MgZnF4 (P-421m)

The starting structure is that of MgF2 (P4_2/mnm), with 1/2 of the Mg replaced by Zn in one ordered arrangement.

PBE: plane-wave DFT (GPAW), gave the structure
HSE06@PBE: hybrid DFT (GPAW), at the PBE geometry
PBEsol+U: plane-wave DFT (VASP; U = 7.5 eV on Zn d), at the PBE geometry
SevenNet-l3i5: machine-learned potential, relaxed for itself

Computing times, on virtual CPUs of a shared server
Method | k-points | One run
PBE (GPAW) | 5×5×4 | 2.3 min on 2 CPUs
PBEsol+U (VASP) | 5×5×4 | not given
GLLB-SC (GPAW) | 5×5×4 | 1.8 min on 2 CPUs
HSE06@PBE (GPAW) | 3×3×2 | 2.4 min on 2 CPUs
SevenNet-l3i5 | n/a | 1.2 s on 1 CPU
One run is the wall time to compute the 12-atom cell from scratch, at fixed geometry with those k-points, plus any analysis of its bands, orbitals and charges, which differs between methods.

{"space_group": "P-421m (No. 113)", "abc_angstrom": [4.747, 4.747, 6.269], "angles": [90, 90, 90], "sites": [["F", "4e", 0.3056, 0.1944, 0.3697], ["F", "4e", 0.1984, 0.6984, 0.1195], ["Mg", "2c", 0.5, 0, 0.1231], ["Zn", "2c", 0, 0.5, 0.3732]]}

Mg has 6 F at 2.02 Å; Zn has 6 F at 2.05 to 2.07 Å.

At 0 K, PBE finds no imaginary vibration at the zone centre.

Property | Method and value
Band gap (eV) | PBE gives 4.66, HSE06@PBE gives 7.14, PBEsol+U gives 5.23
Formation energy (eV/atom) | PBE gives −2.901, SevenNet-l3i5 gives −2.964
Volume per atom (Å³) | PBE gives 11.77, SevenNet-l3i5 gives 11.76
Bulk modulus (GPa) | PBE gives 96, SevenNet-l3i5 gives 94
Harmonic-mean electron mass (m_e) | PBE gives 0.512, PBEsol+U gives 0.505
Harmonic-mean hole mass (m_e) | PBEsol+U gives 3.11
Shear modulus (GPa) | PBE gives 41, SevenNet-l3i5 gives 41
Debye temperature from elasticity (K) | PBE gives 476, SevenNet-l3i5 gives 475
Highest TO phonon at Γ (cm⁻¹) | PBE gives 492, SevenNet-l3i5 gives 489

In PBE the gap is indirect; the valence edge is mainly F p and Zn d; the conduction edge is mainly Zn s and F s.